Computed properties of Cu6BrCl5 (P31m)

Cu6BrCl5 was derived from CuCl (P63mc) by replacing 16.7% of the Cl by Br in an ordered pattern.

How was it computed?
The geometry is from PBE (VASP, 500 eV cutoff) under symmetry constraints. Values from the machine-learned potential PET-OMAD-S follow a separate relaxation.

Computing times, on virtual CPUs of a shared server
Method | k-points | One run
PBE (VASP) | 4×5×5 | 3.7 min on 1 CPU
PET-OMAD-S | n/a | under 1 s on 1 CPU
One run is the wall time to compute the 12-atom cell from scratch, at fixed geometry with those k-points, plus any analysis of its bands, orbitals and charges, which differs between methods.

The formation energy's elemental references include the Br2 molecule.

Where are the atoms?
The crystal is trigonal (P31m). Its primitive cell in fractional coordinates:
a, b, c = 6.374, 6.68, 6.68 Å; α, β, γ = 120°, 90°, 90°
Br 0.5048 0 0.6667
Cl 0.5032 0.3333 0.3333
Cl 0.5032 0.6667 0
Cl 0.0014 0.3377 0.0044
Cl 0.0014 0.6623 0.6667
Cl 0.0014 0 0.329
Cu 0.8928 0 0.6667
Cu 0.8701 0.3333 0.3333
Cu 0.8701 0.6667 0
Cu 0.3672 0.3464 0.0131
Cu 0.3672 0.6536 0.6667
Cu 0.3672 0 0.3203

What does the calculation predict?
Property | Method and value
Band gap (eV) | PBE gives 0.55
Formation energy (eV/atom) | PBE gives −0.391, PET-OMAD-S gives −0.387
Volume per atom (Å³) | PBE gives 20.53, PET-OMAD-S gives 19.00
Bulk modulus (GPa) | PET-OMAD-S gives 59

In PBE the gap is direct in this ordered cell; the valence edge is mainly Cu d; the conduction edge is mainly Cu s and Cl s. The tight-binding model GFN1-xTB disagrees on the band gap, giving 1.85 eV. Local-orbital LDA in the program SIESTA disagrees on the band gap, giving 1.08 eV.

What is known of its stability?
At 0 K, local-orbital LDA in the program SIESTA finds no imaginary vibration at the zone centre.